Relaxed structures: HgZn4S3Se2

One point defect at a time was put into HgZn4S3Se2: Se-on-S antisite (site 3 of 3); Zn vacancy (site 4 of 4). The perfect cell has 30 atoms. Its lattice was held, and the atoms relaxed.

HgZn4S3Se2 (Imm2), relaxed in r2SCAN+rVV10:
{"group": "Imm2", "cell": {"a": 3.932, "b": 3.932, "c": 28.082}, "sites": [["Hg", "2a", 0, 0, 0.5978], ["S", "2b", 0, 0.5, 0.0406], ["S", "2b", 0, 0.5, 0.4499], ["S", "2b", 0, 0.5, 0.6552], ["Se", "2b", 0, 0.5, 0.2512], ["Se", "2b", 0, 0.5, 0.8531], ["Zn", "2a", 0, 0, 0.2002], ["Zn", "2a", 0, 0, 0.4042], ["Zn", "2a", 0, 0, 0.8022], ["Zn", "2a", 0, 0, 0.9956]]}

A neutral Se-on-S antisite (site 3 of 3) in HgZn4S3Se2 (Imm2), 30-atom cell, relaxed in r2SCAN:
30
Lattice="3.9505 3.9506 0 7.9009 -3.9506 0 1.9752 1.9753 -14.1008" pbc="T T T"
S 5.936 -0.023 -12.958
S 9.866 0.023 -12.958
Se 5.926 3.951 -12.947
Hg 7.901 0 -11.339
Hg 11.796 -0.003 -11.285
Hg 7.956 3.954 -11.285
S 3.95 1.975 -9.683
S 7.911 1.959 -9.702
S 11.842 1.992 -9.702
Zn 9.866 -1.979 -8.437
Zn 5.936 1.979 -8.437
Zn 9.876 1.975 -8.43
Se 5.924 0.002 -7.004
Se 9.878 -0.002 -7.004
Se 5.926 3.951 -7.007
Zn 3.949 0.001 -5.579
Zn 7.901 0 -5.578
Zn 3.952 3.95 -5.579
Se 7.907 -1.976 -4.152
Se 3.95 1.975 -4.153
Se 7.895 1.976 -4.152
Zn 5.926 -1.975 -2.733
Zn 1.983 1.983 -2.719
Zn 5.918 1.968 -2.719
S 1.975 0 -1.449
S 5.934 -0.01 -1.441
S 9.867 0.01 -1.441
Zn 7.899 -3.875 -0.176
Zn 3.953 -0.076 -0.176
Zn 7.901 0 -0.135

A neutral Se-on-S antisite (site 3 of 3) in HgZn4S3Se2 (Imm2), 30-atom cell, relaxed in PBEsol:
30
Lattice="3.9278 3.9278 0 7.8557 -3.9278 0 1.9639 1.9639 -13.9897" pbc="T T T"
S 5.901 -0.023 -12.846
S 9.81 0.023 -12.846
Se 5.892 3.928 -12.841
Hg 7.856 0 -11.251
Hg 11.729 -0.002 -11.195
Hg 7.91 3.93 -11.195
S 7.865 1.947 -9.635
S 3.928 1.964 -9.616
S 11.774 1.981 -9.635
Zn 9.81 -1.967 -8.38
Zn 5.902 1.967 -8.38
Zn 9.82 1.964 -8.372
Se 5.89 0.003 -6.954
Se 9.821 -0.003 -6.954
Se 5.892 3.928 -6.957
Zn 3.926 0.001 -5.537
Zn 7.856 0 -5.536
Zn 3.93 3.927 -5.537
Se 7.862 -1.965 -4.118
Se 3.928 1.964 -4.119
Se 7.849 1.965 -4.118
Zn 5.892 -1.964 -2.706
Zn 1.972 1.972 -2.692
Zn 5.884 1.956 -2.692
S 1.964 0 -1.433
S 5.901 -0.011 -1.424
S 9.81 0.011 -1.424
Zn 7.854 -3.85 -0.17
Zn 3.93 -0.078 -0.17
Zn 7.856 0 -0.126

A neutral Se-on-S antisite (site 3 of 3) in HgZn4S3Se2 (Imm2), 30-atom cell, relaxed in r2SCAN+rVV10:
30
Lattice="3.9324 3.9325 0 7.8647 -3.9325 0 1.9662 1.9662 -14.0411" pbc="T T T"
S 5.909 -0.023 -12.904
S 9.82 0.023 -12.904
Se 5.899 3.932 -12.89
Hg 7.865 0 -11.291
Hg 11.739 -0.004 -11.237
Hg 7.923 3.936 -11.237
S 7.875 1.949 -9.662
S 11.787 1.983 -9.662
S 3.932 1.966 -9.641
Zn 9.82 -1.97 -8.403
Zn 5.909 1.97 -8.403
Zn 9.831 1.966 -8.395
Se 5.897 0.003 -6.976
Se 9.832 -0.003 -6.976
Se 5.899 3.932 -6.977
Zn 3.931 0.001 -5.555
Zn 7.865 0 -5.555
Zn 3.934 3.932 -5.555
Se 7.871 -1.967 -4.134
Se 3.932 1.966 -4.135
Se 7.859 1.967 -4.134
Zn 5.899 -1.966 -2.721
Zn 1.974 1.974 -2.706
Zn 5.891 1.959 -2.706
S 1.966 0 -1.442
S 5.907 -0.01 -1.435
S 9.822 0.01 -1.435
Zn 7.862 -3.858 -0.175
Zn 3.935 -0.074 -0.175
Zn 7.865 0 -0.135

A neutral Zn vacancy (site 4 of 4) in HgZn4S3Se2 (Imm2), 30-atom cell, relaxed in r2SCAN:
29
Lattice="3.9505 3.9506 0 7.9009 -3.9506 0 1.9752 1.9753 -14.1008" pbc="T T T"
S 5.926 0 -12.951
S 9.889 0.001 -12.98
S 5.913 3.949 -12.98
Hg 7.925 0.004 -11.384
Hg 7.877 3.947 -11.384
Hg 3.95 3.951 -11.368
S 3.95 1.968 -9.724
S 7.901 1.975 -9.726
S 11.852 1.982 -9.724
Zn 5.927 1.972 -8.451
Zn 9.875 1.978 -8.451
Zn 1.975 1.975 -8.442
Se 5.926 0 -6.99
Se 9.883 0.007 -6.995
Se 5.919 3.944 -6.995
Zn 3.943 0.042 -5.525
Zn 7.909 -0.042 -5.525
Zn 3.95 3.951 -5.487
Se 7.979 -1.974 -4.095
Se 3.873 1.974 -4.095
Se 7.901 1.975 -4.139
Zn 5.98 -1.989 -2.665
Zn 5.871 1.989 -2.665
S 1.971 -0.025 -1.452
S 9.881 0.025 -1.452
S 5.926 0 -1.41
Zn 3.893 -0.011 -0.183
Zn 7.958 0.011 -0.183
Zn 3.95 3.951 -0.242

A neutral Zn vacancy (site 4 of 4) in HgZn4S3Se2 (Imm2), 30-atom cell, relaxed in PBEsol:
29
Lattice="3.9278 3.9278 0 7.8557 -3.9278 0 1.9639 1.9639 -13.9897" pbc="T T T"
S 5.892 0 -12.851
S 9.831 0 -12.878
S 5.881 3.927 -12.878
Hg 7.877 0.004 -11.296
Hg 3.928 3.928 -11.284
Hg 7.834 3.924 -11.296
S 3.927 1.957 -9.659
S 7.856 1.964 -9.661
S 11.785 1.971 -9.659
Zn 1.964 1.964 -8.379
Zn 5.893 1.96 -8.39
Zn 9.818 1.968 -8.39
Se 5.892 0 -6.929
Se 9.831 0.008 -6.936
Se 5.881 3.919 -6.936
Zn 7.865 -0.053 -5.474
Zn 3.918 0.053 -5.474
Zn 3.928 3.928 -5.428
Se 7.856 1.964 -4.103
Se 7.985 -1.965 -4.028
Se 3.799 1.965 -4.028
Zn 5.953 -1.979 -2.648
Zn 5.83 1.979 -2.648
S 1.957 -0.002 -1.461
S 9.826 0.002 -1.461
S 5.892 0 -1.401
Zn 3.867 -0.011 -0.184
Zn 7.917 0.011 -0.184
Zn 3.928 3.928 -0.24

A neutral Zn vacancy (site 4 of 4) in HgZn4S3Se2 (Imm2), 30-atom cell, relaxed in r2SCAN+rVV10:
29
Lattice="3.9324 3.9325 0 7.8647 -3.9325 0 1.9662 1.9662 -14.0411" pbc="T T T"
S 5.899 0 -12.906
S 9.843 -0.002 -12.932
S 5.886 3.934 -12.932
Hg 7.888 0.005 -11.339
Hg 3.932 3.932 -11.322
Hg 7.841 3.928 -11.339
S 3.932 1.958 -9.683
S 7.865 1.966 -9.685
S 11.798 1.974 -9.683
Zn 1.966 1.966 -8.403
Zn 5.9 1.961 -8.413
Zn 9.829 1.971 -8.413
Se 5.899 0 -6.951
Se 9.841 0.008 -6.959
Se 5.888 3.924 -6.959
Zn 3.922 0.049 -5.494
Zn 7.876 -0.049 -5.494
Zn 3.932 3.932 -5.449
Se 7.977 -1.966 -4.053
Se 3.82 1.966 -4.053
Se 7.865 1.966 -4.118
Zn 5.958 -1.985 -2.657
Zn 5.839 1.985 -2.657
S 1.961 0 -1.468
S 9.836 0 -1.468
S 5.899 0 -1.409
Zn 3.932 3.932 -0.251
Zn 3.872 -0.008 -0.19
Zn 7.925 0.008 -0.19
